Magnetic moments of Tm3V2Ga6 (Pmmn)

The starting structure is that of Zr3Cr2Ga6 (Pmmn), with Zr replaced by Tm, and Cr replaced by V.

VASP relaxed the atoms and the lattice in PBE, with PBE PAW potentials (V_pv, Ga_d, Tm_3), a 520 eV cutoff, Gaussian smearing of 0.1 eV and 5×3×3 k-points along the computed cell's own vectors. The spins are collinear and spin–orbit coupling is left out, so no moment has an orbital part. An atom's moment is the part within a sphere round it, so the atoms' moments needn't add up to the cell's. In a test, such moments on V to Ni lay typically 0.2 to 0.4 μB from measured ordered moments. In a test, a search of spin orders like the one below ended with antiparallel spins for three in four known antiferromagnets, and with parallel ones for seven in eight ferromagnets.

Computing times, on virtual CPUs of a shared Intel Xeon server
Method | k-points | Work | Runs | Total CPU time
PBE (VASP) | 5×3×3 | 1 cell of 22 atoms, relaxed | 6 | 5.1 h
A total includes any relaxation, mostly from another method's geometry, and further runs for band edges, spin states, other properties or references, whose cells and meshes can differ.

The 4f electrons of Tm are frozen in the core, as in Tm³⁺, so no computed moment includes theirs. By Hund's rules the free ion has 7 μB, from spin and orbit together, and a crystal's field can lower that. The PBE formation energy is against the pure elements, each relaxed by the same method, and has no fitted corrections. In a test on known compounds, such values lay typically 0.05 eV per atom from measured enthalpies, and over 0.18 in one case of ten. It doesn't show whether the crystal is stable against other compounds.

The crystal is orthorhombic (Pmmn). Its 22-atom cell in fractional coordinates:
a, b, c = 5.604, 9.171, 8.097 Å; α, β, γ = 90°, 90°, 90°
V 0.25 0.25 0.5
V 0.25 0.75 0.5
V 0.75 0.25 0.5
V 0.75 0.75 0.5
Ga 0.5 0.1794 0.2384
Ga 0.5 0.8206 0.2384
Ga 0 0.3206 0.7616
Ga 0 0.6794 0.7616
Ga 0.5 0.5 0.632
Ga 0 0 0.368
Ga 0 0.5 0.4472
Ga 0.5 0 0.5528
Ga 0.2613 0.5 0.9462
Ga 0.7387 0.5 0.9462
Ga 0.2387 0 0.0538
Ga 0.7613 0 0.0538
Tm 0.5 0.7817 0.8466
Tm 0.5 0.2183 0.8466
Tm 0 0.7183 0.1534
Tm 0 0.2817 0.1534
Tm 0.5 0.5 0.2742
Tm 0 0 0.7258

Spin moments in μB, without the 4f electrons of Tm, in the same order of atoms:
PBE: 1.34 −1.34 −1.34 1.34 0.00 0.00 0.00 0.00 0.00 0.00 0.00 0.00 0.00 0.00 0.00 0.00 0.00 0.00 0.00 0.00 0.00 0.00

Property | Method and value
Net spin moment of the 22-atom cell, without the 4f electrons of Tm | PBE gives 0.00 μB
Formation energy | PBE gives −0.426 eV/atom
Volume | PBE gives 18.91 Å³ per atom

In PBE the state given has antiparallel spins that cancel, and no gap or one of under 0.1 eV. Its spins started with sizes of 2.5 μB on V. The crystal was first relaxed from a start with parallel spins, and two other patterns of signs were then tried at that geometry. The lower lay 39 meV per atom of V below the first state, so it was relaxed in its turn and is the one given. The first had parallel spins, with a net moment of 2.91 μB for this cell. An order that wasn't tried may lie lower. The relaxation kept the symmetry of the atoms and their starting spins. Any distortions of under 0.02 Å were then averaged out.